La4PdNi (P4/mcc)

The starting structure is a calculated one from the Alexandria database (agm005846456).

PBEsol: plane-wave DFT (our DFT code), gave the structure
HSE06: hybrid DFT (our DFT code), at the PBEsol geometry
MACE-MPA-0: machine-learned potential, relaxed for itself
HSE03: hybrid DFT (our DFT code), at the PBEsol geometry

Computing times, on virtual CPUs of a shared AMD EPYC server
Method | k-points | One run
PBEsol (our DFT code) | 5×5×5 | 53 s on 1 CPU
r2SCAN (VASP) | 5×5×5 | not given
HSE06 (our DFT code) | 5×5×5 | 2.4 min on 8 CPUs
HSE03 (our DFT code) | 5×5×5 | 91 s on 8 CPUs
MACE-MPA-0 | n/a | under 1 s on 1 CPU
One run is the wall time to compute the 12-atom cell from scratch, at fixed geometry with those k-points, plus any analysis of its bands, orbitals and charges, which differs between methods.

PBEsol: This metal's shear constants change too much with the k-mesh or smearing to give. The properties listed below are for a state with no moment on Ni. HSE06 tends to make a metal's bands too wide and its moments too large, so a GGA is often nearer to measurement. HSE03 tends to make a metal's bands too wide and its moments too large, so a GGA is often nearer to measurement. HSE03 is the screened hybrid HSE with about the range that was first printed for it, which is shorter than HSE06's. The density of states is a broadened average over interpolated bands, and can be 20% or more from the value at the Fermi level itself.

data_La4PdNi
_symmetry_space_group_name_H-M 'P4/mcc'
_symmetry_Int_Tables_number 124
_cell_length_a 7.064
_cell_length_b 7.064
_cell_length_c 6.374
_cell_angle_alpha 90
_cell_angle_beta 90
_cell_angle_gamma 90
loop_
_atom_site_label
_atom_site_fract_x
_atom_site_fract_y
_atom_site_fract_z
Ni1 0 0 0.25
Pd1 0.5 0.5 0.25
La1 0.1741 0.3125 0

Property | Method and value
Formation energy (eV/atom) | PBEsol gives −0.312, MACE-MPA-0 gives −0.352
Volume per atom (Å³) | PBEsol gives 26.51, MACE-MPA-0 gives 28.09
Bulk modulus (GPa) | PBEsol gives 51
Density of states within 0.4 eV of E_F (states/eV per atom) | PBEsol gives 1.16, HSE06 gives 0.91, HSE03 gives 0.97
Highest phonon at Γ (cm⁻¹) | PBEsol gives 129, MACE-MPA-0 gives 101

It has no band gap in PBEsol, and the states at the Fermi level are mainly La d. It has none in HSE06 or HSE03 either.

At 0 K, PBEsol finds no imaginary vibration at the zone centre, though MACE-MPA-0 finds it unstable against strain.